Relaxed structures from a DFT study of ZnO (P63mc) with Sb on 2.78% of the Zn sites (1.2×10²¹ cm⁻³); periodic array of neutral dopants, at the undoped r2SCAN lattice

They can include metastable forms, forms that only their symmetry keeps from distorting, and reference structures, such as a clean host or a free molecule. Many lattices were held, and may come from another functional.

A doped cell (36 O, 1 Sb and 35 Zn atoms), relaxed in r2SCAN on the undoped crystal's lattice:
72
Lattice="9.7064 0 0 4.8532 8.406 0 0 0 10.4233" pbc="T T T"
Zn 11.306 4.587 0.006
Zn 4.81 4.682 0.023
Zn 8.068 4.686 0.003
Zn 6.445 7.506 0.023
Sb 12.699 7.625 0.12
O 6.516 1.848 1.955
O 9.717 1.847 1.966
O 3.262 1.851 1.963
O 4.87 4.66 1.98
O 8.097 4.664 1.97
O 11.345 4.661 1.972
O 9.745 7.44 1.955
O 6.486 7.459 1.98
O 13.026 7.414 2.262
Zn 1.645 0.929 2.604
Zn 4.881 0.915 2.582
Zn 3.255 3.712 2.612
Zn 6.488 3.718 2.603
Zn 9.711 3.727 2.591
Zn 8.111 6.53 2.607
Zn 8.117 0.973 2.704
Zn 4.976 6.466 2.734
Zn 11.299 6.484 2.705
O 1.636 0.925 4.573
O 4.864 0.925 4.552
O 3.253 3.725 4.58
O 6.468 3.742 4.573
O 9.701 3.738 4.556
O 8.083 6.537 4.576
O 8.096 0.95 4.652
O 4.883 6.521 4.684
O 11.313 6.521 4.653
Zn 3.254 1.856 5.202
Zn 6.448 1.884 5.2
Zn 9.749 1.885 5.194
Zn 11.329 4.623 5.198
Zn 8.089 4.668 5.198
Zn 6.498 7.485 5.25
Zn 9.683 7.481 5.205
Zn 12.951 7.465 5.197
Zn 4.858 4.642 5.252
O 3.243 1.864 7.18
O 6.434 1.904 7.174
O 9.743 1.893 7.159
O 11.321 4.63 7.164
O 4.83 4.696 7.234
O 8.076 4.677 7.177
O 6.439 7.482 7.232
O 9.662 7.484 7.179
O 12.903 7.496 7.202
Zn 8.091 1 7.655
Zn 11.274 6.505 7.667
Zn 4.851 0.936 7.809
Zn 1.627 0.952 7.813
Zn 3.226 3.72 7.812
Zn 9.688 3.747 7.802
Zn 6.459 3.761 7.809
Zn 8.061 6.535 7.806
Zn 4.813 6.564 7.776
O 8.139 1.122 9.642
O 11.208 6.412 9.66
O 1.626 0.942 9.795
O 4.886 0.917 9.794
O 3.235 3.726 9.794
O 6.425 3.805 9.791
O 9.673 3.763 9.778
O 8.011 6.547 9.788
O 4.66 6.652 9.86
Zn 3.262 1.854 10.415
Zn 9.767 1.933 10.422
Zn 6.448 1.954 10.403
Zn 9.624 7.453 10.405

A doped cell (36 O, 1 Sb and 35 Zn atoms), relaxed in r2SCAN on the undoped crystal's lattice:
72
Lattice="9.7064 0 0 4.8532 8.406 0 0 0 10.4233" pbc="T T T"
Zn 3.236 1.868 0.012
Zn 8.089 4.67 0.029
Sb 12.943 7.473 0.166
O 3.235 1.868 1.979
O 6.495 1.855 1.953
O 9.682 1.855 1.953
O 4.854 4.697 1.953
O 8.088 4.67 1.987
O 11.323 4.697 1.953
O 6.448 7.457 1.953
O 9.729 7.457 1.953
Zn 1.61 0.93 2.593
Zn 4.861 0.93 2.593
Zn 3.235 3.745 2.593
Zn 6.464 3.732 2.596
Zn 9.712 3.732 2.596
Zn 8.088 6.545 2.596
O 12.942 7.472 2.723
Zn 8.089 1.017 2.759
Zn 4.925 6.497 2.758
Zn 11.252 6.497 2.758
O 1.621 0.935 4.564
O 4.85 0.936 4.565
O 3.236 3.732 4.565
O 6.469 3.734 4.562
O 9.709 3.734 4.562
O 8.089 6.541 4.562
O 8.089 1.03 4.727
O 4.936 6.49 4.727
O 11.241 6.49 4.726
Zn 12.942 7.472 5.03
Zn 3.235 1.868 5.195
Zn 6.424 1.896 5.239
Zn 9.754 1.896 5.239
Zn 4.854 4.615 5.239
Zn 11.324 4.615 5.239
Zn 8.089 4.67 5.175
Zn 6.519 7.499 5.239
Zn 9.659 7.499 5.239
O 12.942 7.472 7.094
O 3.236 1.868 7.177
O 6.443 1.881 7.217
O 9.735 1.881 7.217
O 4.851 4.639 7.217
O 11.328 4.64 7.217
O 8.089 4.67 7.16
O 6.497 7.49 7.217
O 9.682 7.49 7.217
Zn 8.089 0.932 7.625
Zn 4.852 6.539 7.625
Zn 11.327 6.539 7.626
Zn 1.636 0.944 7.829
Zn 4.836 0.944 7.828
Zn 3.236 3.716 7.828
Zn 6.49 3.747 7.807
Zn 9.689 3.747 7.807
Zn 8.089 6.518 7.807
O 8.089 0.887 9.678
O 4.812 6.562 9.678
O 11.366 6.562 9.678
O 1.611 0.93 9.81
O 4.86 0.93 9.81
O 3.235 3.744 9.81
O 6.485 3.744 9.79
O 9.693 3.744 9.79
O 8.089 6.522 9.79
Zn 6.452 1.898 10.411
Zn 9.726 1.898 10.411
Zn 4.87 4.638 10.411
Zn 11.308 4.639 10.411
Zn 6.507 7.473 10.411
Zn 9.671 7.473 10.411
